Co8InGaAl6 (Fmmm)

Co8InGaAl6 was built from Co4GaAl3 (Pmmm) by replacing 50% of the Ga by In in an ordered pattern.

How was it computed?
Structure relaxed by r2SCAN in the program VASP. Relaxed separately: PBEsol (VASP) and the machine-learned potential PET-OMat-S.

Computing times, on virtual CPUs of a shared Intel Xeon server
Method | k-points | One run
r2SCAN (VASP) | 8×8×8 | not given
r2SCAN (GPAW) | 8×8×8 | 34 min on 8 CPUs
PBEsol (VASP) | 8×8×8 | not given
PET-OMat-S | n/a | under 1 s on 1 CPU
One run is the wall time to compute the 16-atom cell from scratch, at fixed geometry with those k-points, plus any analysis of its bands, orbitals and charges, which differs between methods.

The properties listed below are for a state with no moment on Co. The density of states is a broadened average over interpolated bands, and can be 20% or more from the value at the Fermi level itself.

What does the calculation predict?
Method | Formation energy (eV/atom) | Volume per atom (Å³) | Bulk modulus (GPa) | Density of states within 0.4 eV of E_F (states/eV per atom)
r2SCAN | −0.381 | 11.75 | n/a | 0.51
PBEsol | −0.466 | 11.72 | n/a | 0.56
PET-OMat-S | −0.434 | 12.13 | 168 | n/a

It has no band gap in r2SCAN, and the states at the Fermi level are mainly Co d.

What is known of its stability?
At 0 K, PET-OMat-S finds no imaginary vibration in a supercell of 64 atoms. Its r2SCAN energy of mixing from Co4GaAl3 and Co4InAl3 in the Pmmm structure is +10 meV/atom.

Where are the atoms?
The crystal is orthorhombic, Fmmm (No. 69), with a = 5.732 Å, b = 8.107 Å, c = 16.182 Å. Its sites are Al 8i (0, 0, 0.2511), 16m (0, 0.249, 0.1275); Co 8e (1/4, 1/4, 0), 8f (1/4, 1/4, 1/4), 16n (0.244, 0, 0.1289); In 4b (0, 0, 1/2); Ga 4a (0, 0, 0).